Relaxed structures: W2MoO9

Biaxial strain was applied to W2MoO9 in the (001) plane. Positive strain is tensile. Indices refer to the conventional cell of the ordered crystal (Cmmm). On the hexagonal axes of the simpler crystal in which Mo and W aren't told apart, (001) is of the type {0001}. The atoms and the rest of the lattice relaxed, so that the only stress is the imposed one.

W2MoO9 (Cmmm), -2% biaxial strain in the (001) plane, relaxed in PBEsol (VASP):
{"group": "Cmmm", "cell": {"a": 7.259, "b": 12.541, "c": 3.811}, "sites": [["Mo", "2b", 0, 0.5, 0], ["O", "2c", 0, 0.5, 0.5], ["O", "4f", 0.25, 0.25, 0.5], ["O", "4i", 0, 0.2106, 0], ["O", "8p", 0.1817, 0.3945, 0], ["W", "4e", 0.25, 0.25, 0]]}

W2MoO9 (Cmmm), -1% biaxial strain in the (001) plane, relaxed in PBEsol (VASP):
{"group": "Cmmm", "cell": {"a": 7.333, "b": 12.669, "c": 3.807}, "sites": [["Mo", "2b", 0, 0.5, 0], ["O", "2c", 0, 0.5, 0.5], ["O", "4f", 0.25, 0.25, 0.5], ["O", "4i", 0, 0.2125, 0], ["O", "8p", 0.1792, 0.3937, 0], ["W", "4e", 0.25, 0.25, 0]]}

W2MoO9 (Cmmm), +1% biaxial strain in the (001) plane, relaxed in PBEsol (VASP):
{"group": "Cmmm", "cell": {"a": 7.481, "b": 12.925, "c": 3.798}, "sites": [["Mo", "2b", 0, 0.5, 0], ["O", "2c", 0, 0.5, 0.5], ["O", "4f", 0.25, 0.25, 0.5], ["O", "4i", 0, 0.2158, 0], ["O", "8p", 0.1749, 0.3921, 0], ["W", "4e", 0.25, 0.25, 0]]}

W2MoO9 (Cmmm), +2% biaxial strain in the (001) plane, relaxed in PBEsol (VASP):
{"group": "Cmmm", "cell": {"a": 7.555, "b": 13.053, "c": 3.794}, "sites": [["Mo", "2b", 0, 0.5, 0], ["O", "2c", 0, 0.5, 0.5], ["O", "4f", 0.25, 0.25, 0.5], ["O", "4i", 0, 0.2172, 0], ["O", "8p", 0.173, 0.3913, 0], ["W", "4e", 0.25, 0.25, 0]]}

W2MoO9 (Cmmm), +2% biaxial strain in the (001) plane, other dimensions held, relaxed in PBEsol (VASP):
{"group": "Cmmm", "cell": {"a": 7.555, "b": 13.053, "c": 3.803}, "sites": [["Mo", "2b", 0, 0.5, 0], ["O", "2c", 0, 0.5, 0.5], ["O", "4f", 0.25, 0.25, 0.5], ["O", "4i", 0, 0.2172, 0], ["O", "8p", 0.173, 0.3913, 0], ["W", "4e", 0.25, 0.25, 0]]}
